Monoclinic Lu6As2PSb3 from first principles

Lu6As2PSb3 was built from La2AsSb (R-3m) by replacing 33.3% of the As by P in an ordered pattern, then replacing La by Lu.

Method
The geometry is from PBEsol (our DFT code, 420 eV cutoff) under symmetry constraints. Values from the hybrid HSE06 (our DFT code), the machine-learned potential MACE-MPA-0 and r2SCAN (our DFT code) follow a separate relaxation.

Computing times, on virtual CPUs of a shared AMD EPYC server
Method | k-points | One run
PBEsol (our DFT code) | 6×6×5 | 2 min on 1 CPU
r2SCAN (our DFT code) | 6×6×5 | 87 s on 2 CPUs
OFR2 (VASP) | 6×6×5 | not given
HSE06 (our DFT code) | 6×6×5 | 71 s on 16 CPUs
HSE12 (our DFT code) | 6×6×5 | 3 min on 16 CPUs
MACE-MPA-0 | n/a | under 1 s on 1 CPU
One run is the wall time to compute the 12-atom cell from scratch, at fixed geometry with those k-points, plus any analysis of its bands, orbitals and charges, which differs between methods.

The formation energy's elemental references include orthorhombic P. HSE06 tends to make a metal's bands too wide and its moments too large, so a GGA is often nearer to measurement. The density of states is a broadened average over interpolated bands, and can be 20% or more from the value at the Fermi level itself.

Structure
The crystal is monoclinic, C2/m (No. 12), with a = 7.026 Å, b = 12.167 Å, c = 7.141 Å, β = 109.1°. Its sites are P 2d (0, 1/2, 1/2); As 4h (0, 0.1663, 1/2); Sb 2a (0, 0, 0), 4g (0, 0.3311, 0); Lu 8j (0.260, 0.1641, 0.272), 4i (0.249, 0, 0.730).

Properties
Property | PBEsol | HSE06 | MACE-MPA-0 | r2SCAN
Formation energy (eV/atom) | −1.244 | −1.441 | −1.238 | −1.450
Volume per atom (Å³) | 24.03 | 25.25 | 25.13 | 24.97
Bulk modulus (GPa) | 78 | n/a | 71 | 77
Density of states within 0.4 eV of E_F (states/eV per atom) | 0.19 | 0.11 | n/a | 0.13
Shear modulus (GPa) | 50 | n/a | 43 | 53
Debye temperature from elasticity (K) | 266 | n/a | 250 | 276
Highest phonon at Γ (cm⁻¹) | 268 | n/a | 251 | 260

It has no band gap in PBEsol, and the states at the Fermi level are mainly Lu d and Sb p. It has none in HSE06 or HSE12 either.

Stability
At 0 K, PBEsol finds no imaginary vibration at the zone centre.